Relaxed structures: MgCd2ZnSe4

In MgCd2ZnSe4, one Se atom in 16 (next to 3 Mg and 1 Zn) was replaced by P, Br or Bi. All runs used one cell of 32 atoms, in which the atoms and the lattice relaxed.

MgCd2ZnSe4 (P3m1), relaxed in r2SCAN (our DFT code):
{"group": "P3m1", "cell": {"a": 4.216, "c": 13.859}, "sites": [["Cd", "1a", 0, 0, 0.2519], ["Cd", "1c", "2/3", "1/3", 0.9898], ["Mg", "1c", "2/3", "1/3", 0.5093], ["Se", "1a", 0, 0, 0.0611], ["Se", "1a", 0, 0, 0.5685], ["Se", "1c", "2/3", "1/3", 0.3236], ["Se", "1c", "2/3", "1/3", 0.7982], ["Zn", "1a", 0, 0, 0.7457]]}

MgCd2ZnSe4 (P3m1), relaxed in PBEsol (VASP):
{"group": "P3m1", "cell": {"a": 4.195, "c": 13.778}, "sites": [["Cd", "1a", 0, 0, 0.2514], ["Cd", "1c", "2/3", "1/3", 0.9899], ["Mg", "1c", "2/3", "1/3", 0.5092], ["Se", "1a", 0, 0, 0.0608], ["Se", "1a", 0, 0, 0.5692], ["Se", "1c", "2/3", "1/3", 0.3226], ["Se", "1c", "2/3", "1/3", 0.7985], ["Zn", "1a", 0, 0, 0.7467]]}

P substituting for Se (next to 3 Mg and 1 Zn) in MgCd2ZnSe4 (P3m1), 1 in 16, spin-polarized, relaxed in r2SCAN (our DFT code):
{"group": "P3m1", "cell": {"a": 8.399, "c": 13.921}, "sites": [["Cd", "1a", 0, 0, 0.7479], ["Cd", "1b", "1/3", "2/3", 0.0121], ["Cd", "3d", 0.0013, 0.5006, 0.7488], ["Cd", "3d", 0.3332, 0.1666, 0.0111], ["Mg", "1b", "1/3", "2/3", 0.4887], ["Mg", "3d", 0.3275, 0.1637, 0.4908], ["P", "1a", 0, 0, 0.4288], ["Se", "1a", 0, 0, 0.9377], ["Se", "1b", "1/3", "2/3", 0.2021], ["Se", "1b", "1/3", "2/3", 0.6746], ["Se", "3d", 0.0006, 0.5003, 0.9383], ["Se", "3d", 0.3335, 0.1667, 0.2007], ["Se", "3d", 0.3343, 0.1672, 0.6763], ["Se", "3d", 0.5005, 0.0009, 0.4304], ["Zn", "1a", 0, 0, 0.2643], ["Zn", "3d", 0.5011, 0.0022, 0.2538]]}

P substituting for Se (next to 3 Mg and 1 Zn) in MgCd2ZnSe4 (P3m1), 1 in 16, spin-polarized, relaxed in PBEsol (VASP):
{"group": "P3m1", "cell": {"a": 8.35, "c": 13.842}, "sites": [["Cd", "1a", 0, 0, 0.7478], ["Cd", "1b", "1/3", "2/3", 0.0128], ["Cd", "3d", 0.0013, 0.5006, 0.7492], ["Cd", "3d", 0.333, 0.1665, 0.0115], ["Mg", "1b", "1/3", "2/3", 0.4878], ["Mg", "3d", 0.3252, 0.1626, 0.4899], ["P", "1a", 0, 0, 0.4292], ["Se", "1a", 0, 0, 0.9376], ["Se", "1b", "1/3", "2/3", 0.2022], ["Se", "1b", "1/3", "2/3", 0.6751], ["Se", "3d", 0.0006, 0.5003, 0.9386], ["Se", "3d", 0.3328, 0.1664, 0.2006], ["Se", "3d", 0.3346, 0.1673, 0.6769], ["Se", "3d", 0.5009, 0.0017, 0.4299], ["Zn", "1a", 0, 0, 0.2646], ["Zn", "3d", 0.5013, 0.0025, 0.2533]]}

Br substituting for Se (next to 3 Mg and 1 Zn) in MgCd2ZnSe4 (P3m1), 1 in 16, relaxed in r2SCAN (our DFT code):
{"group": "P3m1", "cell": {"a": 8.486, "c": 13.952}, "sites": [["Br", "1a", 0, 0, 0.4375], ["Cd", "1a", 0, 0, 0.7521], ["Cd", "1b", "1/3", "2/3", 0.0101], ["Cd", "3d", 0.0007, 0.5003, 0.7497], ["Cd", "3d", 0.3362, 0.1681, 0.0091], ["Mg", "1b", "1/3", "2/3", 0.4948], ["Mg", "3d", 0.3509, 0.1755, 0.4965], ["Se", "1a", 0, 0, 0.942], ["Se", "1b", "1/3", "2/3", 0.2022], ["Se", "1b", "1/3", "2/3", 0.678], ["Se", "3d", 0.0008, 0.5004, 0.9393], ["Se", "3d", 0.0021, 0.5011, 0.4312], ["Se", "3d", 0.3324, 0.1662, 0.6782], ["Se", "3d", 0.3362, 0.1681, 0.2024], ["Zn", "1a", 0, 0, 0.2162], ["Zn", "3d", 0.0031, 0.5016, 0.2516]]}

Br substituting for Se (next to 3 Mg and 1 Zn) in MgCd2ZnSe4 (P3m1), 1 in 16, relaxed in PBEsol (VASP):
{"group": "P3m1", "cell": {"a": 8.441, "c": 13.857}, "sites": [["Br", "1a", 0, 0, 0.4347], ["Cd", "1a", 0, 0, 0.7526], ["Cd", "1b", "1/3", "2/3", 0.0094], ["Cd", "3d", 0.0002, 0.5001, 0.75], ["Cd", "3d", 0.3358, 0.1679, 0.0094], ["Mg", "1b", "1/3", "2/3", 0.4955], ["Mg", "3d", 0.3507, 0.1753, 0.4962], ["Se", "1a", 0, 0, 0.9424], ["Se", "1b", "1/3", "2/3", 0.2013], ["Se", "1b", "1/3", "2/3", 0.6796], ["Se", "3d", 0.0004, 0.5002, 0.9398], ["Se", "3d", 0.0028, 0.5014, 0.4301], ["Se", "3d", 0.3321, 0.166, 0.6791], ["Se", "3d", 0.3364, 0.1682, 0.2024], ["Zn", "1a", 0, 0, 0.2189], ["Zn", "3d", 0.0034, 0.5017, 0.2505]]}

Bi substituting for Se (next to 3 Mg and 1 Zn) in MgCd2ZnSe4 (P3m1), 1 in 16, spin-polarized, relaxed in r2SCAN (our DFT code):
{"group": "P3m1", "cell": {"a": 8.458, "c": 14.064}, "sites": [["Bi", "1a", 0, 0, 0.4278], ["Cd", "1a", 0, 0, 0.7465], ["Cd", "1b", "1/3", "2/3", 0.0162], ["Cd", "3d", 0.0064, 0.5032, 0.7525], ["Cd", "3d", 0.3346, 0.1673, 0.0062], ["Mg", "1b", "1/3", "2/3", 0.489], ["Mg", "3d", 0.3572, 0.1786, 0.5014], ["Se", "1a", 0, 0, 0.9361], ["Se", "1b", "1/3", "2/3", 0.2046], ["Se", "1b", "1/3", "2/3", 0.6737], ["Se", "3d", 0.005, 0.5025, 0.9395], ["Se", "3d", 0.3381, 0.169, 0.1947], ["Se", "3d", 0.3387, 0.1694, 0.6829], ["Se", "3d", 0.5002, 0.0004, 0.4286], ["Zn", "1a", 0, 0, 0.2427], ["Zn", "3d", 0.5026, 0.0052, 0.2509]]}

Bi substituting for Se (next to 3 Mg and 1 Zn) in MgCd2ZnSe4 (P3m1), 1 in 16, spin-polarized, relaxed in PBEsol (VASP):
{"group": "P3m1", "cell": {"a": 8.405, "c": 13.995}, "sites": [["Bi", "1a", 0, 0, 0.4268], ["Cd", "1a", 0, 0, 0.7471], ["Cd", "1b", "1/3", "2/3", 0.0166], ["Cd", "3d", 0.0067, 0.5033, 0.7532], ["Cd", "3d", 0.3346, 0.1673, 0.0062], ["Mg", "1b", "1/3", "2/3", 0.489], ["Mg", "3d", 0.3571, 0.1785, 0.5018], ["Se", "1a", 0, 0, 0.9363], ["Se", "1b", "1/3", "2/3", 0.2046], ["Se", "1b", "1/3", "2/3", 0.6743], ["Se", "3d", 0.0053, 0.5026, 0.9399], ["Se", "3d", 0.3376, 0.1688, 0.1944], ["Se", "3d", 0.3388, 0.1694, 0.6841], ["Se", "3d", 0.5001, 0.0002, 0.4273], ["Zn", "1a", 0, 0, 0.2414], ["Zn", "3d", 0.5025, 0.005, 0.25]]}
